In2BSb3 (Imm2)

In2BSb3 was derived from In2GaSb3 (Imm2; itself made from InSb by substitution) by replacing Ga by B.

How was it computed?
The geometry is from r2SCAN (VASP, 520 eV cutoff) under symmetry constraints. Values from PBEsol (Quantum ESPRESSO) and the machine-learned potential PET-OMat-S follow a separate relaxation.

Computing times, on virtual CPUs of a shared server
Method | k-points | One run
r2SCAN (VASP) | 8×8×8 | not given
r2SCAN (GPAW) | 8×8×8 | 6.8 min on 8 CPUs
PBEsol (Quantum ESPRESSO) | 8×8×8 | not given
PET-OMat-S | n/a | under 1 s on 1 CPU
One run is the wall time to compute the 6-atom cell from scratch, at fixed geometry with those k-points, plus any analysis of its bands, orbitals and charges, which differs between methods.

The density of states is a broadened average over interpolated bands, and can be 20% or more from the value at the Fermi level itself. The orbitals' densities at the program's own Fermi level add up to more than the r2SCAN density of states. Two such values in three are over 10% too low, and some by half.

What does the calculation predict?
Formation energy (eV/atom): r2SCAN gives 0.094, PBEsol gives 0.205, PET-OMat-S gives 0.184
Volume per atom (Å³): r2SCAN gives 28.68, PBEsol gives 28.00, PET-OMat-S gives 29.43
Bulk modulus (GPa): PET-OMat-S gives 49
Density of states at E_F (states/eV per atom): r2SCAN gives 0.05, PBEsol gives 0.08

It has no band gap in r2SCAN.

What is known of its stability?
At 0 K, PET-OMat-S finds no imaginary vibration in a supercell of 24 atoms. In r2SCAN it is unstable against its elements.

Where are the atoms?
The crystal is orthorhombic (Imm2). Its primitive cell in JSON:
{"lattice_angstrom": [[-4.2629, 0.0, 0.0], [0.0, 0.0, -6.2423], [2.1314, -6.4678, -3.1212]], "species": ["B", "In", "In", "Sb", "Sb", "Sb"], "fractional": [[0.5, 0.5067, 0.0], [0.161, 0.8413, 0.322], [0.839, 0.1633, 0.678], [0.6457, 0.5686, 0.2915], [0.3543, 0.8601, 0.7085], [0.0, 0.31, 0.0]]}